Relaxed structures: Ge2Si3

Films of Ge2Si3 were cut with (001), (100) or (110) faces. Hydrogen caps every broken bond. Indices refer to the conventional cell of the ordered crystal (C2/m). On the cubic axes of the simpler crystal in which Si and Ge aren't told apart, (001) is of the type {511}, (100) is of the type {110} and (110) is of the type {320}. The in-plane lattice was held at the bulk's, and all atoms relaxed.

The (001) surface of Ge2Si3 (C2/m), 10.6 Å film, hydrogen-capped, relaxed in PBEsol (GPAW):
30
Lattice="10.3474 0 0 -0.7402 3.8432 0 0 0 25.2801" pbc="T T F"
H 0.523 2.094 6.783
H 2.989 2.569 6.794
H 5.396 2.279 7.164
H 5.117 3.732 7.164
H 8.966 1.727 7.61
Ge 1.749 2.33 7.711
Ge 5.872 1.131 8.086
Si 8.098 1.56 8.833
Si 2.231 0.43 9.073
Si 4.379 0.843 9.931
Si 8.146 3.562 10.082
Si 0.722 0.139 10.848
Si 4.411 2.842 11.19
Ge 6.649 3.273 11.94
Ge 0.712 2.13 12.194
Ge 2.966 2.564 13.086
Ge 7.377 1.421 13.34
Si 9.614 1.852 14.09
Si 3.696 0.712 14.432
Si 5.879 1.132 15.198
Si 0.039 0.008 15.349
Si 2.188 0.421 16.207
Si 5.928 3.135 16.447
Ge 8.153 3.563 17.194
Ge 1.929 2.364 17.569
H 5.06 2.967 17.67
H 8.909 0.962 18.117
H 8.629 2.415 18.117
H 0.689 2.126 18.487
H 3.155 2.6 18.497

The (100) surface of Ge2Si3 (C2/m), 9.8 Å film, hydrogen-capped, relaxed in PBEsol (GPAW):
14
Lattice="3.9138 0 0 0 5.5286 0 0 0 23.3174" pbc="T T F"
H 1.957 2.604 6.492
H 0 0.194 6.55
Ge 1.957 3.491 7.781
Si 0 4.858 7.789
Si 0 0.715 9.682
Si 1.957 2.045 9.692
Ge 1.957 3.416 11.663
Ge 0 4.869 11.654
Si 0 0.712 13.625
Si 1.957 2.042 13.635
Si 1.957 3.427 15.529
Ge 0 4.794 15.537
H 0 0.153 16.826
H 1.957 2.563 16.767

The (110) surface of Ge2Si3 (C2/m), 7.7 Å film, hydrogen-capped, relaxed in PBEsol (GPAW):
32
Lattice="5.5286 0 0 -2.7564 9.9735 0 0 0 22.7805" pbc="T T F"
H 0.875 1.321 6.634
H 4.353 2.711 6.959
H -0.208 9.468 7.036
H 1.271 4.712 7.247
Ge 1.889 0.75 7.674
H -1.117 6.602 7.792
H 1.25 8.4 8.113
Si 3.463 2.484 8.157
Ge 2.145 4.444 8.517
Si 3.501 6.361 8.974
Si 2.136 8.229 9.323
Si 0.644 0.197 9.642
Si 4.809 2.073 10.039
Ge 0.668 4.012 10.414
Si -0.694 5.936 10.848
Ge 0.724 7.838 11.225
Ge -0.708 9.805 11.556
Si 3.466 1.734 11.933
Ge 2.105 3.657 12.366
Si 3.492 5.597 12.741
Si 2.128 7.473 13.139
Si -2.12 9.414 13.457
Si 4.799 1.309 13.806
Ge 0.628 3.226 14.264
Si -0.691 5.185 14.624
H -1.235 9.243 14.668
H 3.889 1.068 14.988
Ge 0.883 6.919 15.106
H 1.501 2.958 15.534
H 0.224 8.175 15.745
H 3.948 4.959 15.822
H 1.897 6.348 16.147
